Relaxed structures: MgZn3O4

In MgZn3O4, every Zn atom was replaced by Co, Cu, Cd or Hg. Each began in the structure of MgZn3O4, and the atoms and the lattice relaxed within its symmetry.

MgCu3O4 (Amm2), spin-polarized, relaxed in PBEsol (VASP):
{"group": "Amm2", "cell": {"a": 3.192, "b": 7.571, "c": 7.851}, "sites": [["Cu", "2b", 0.5, 0, 0.1803], ["Cu", "4d", 0, 0.1777, 0.4958], ["Mg", "2b", 0.5, 0, 0.8189], ["O", "2a", 0, 0, 0.3155], ["O", "2a", 0, 0, 0.6842], ["O", "4e", 0.5, 0.1825, 0.0047]]}
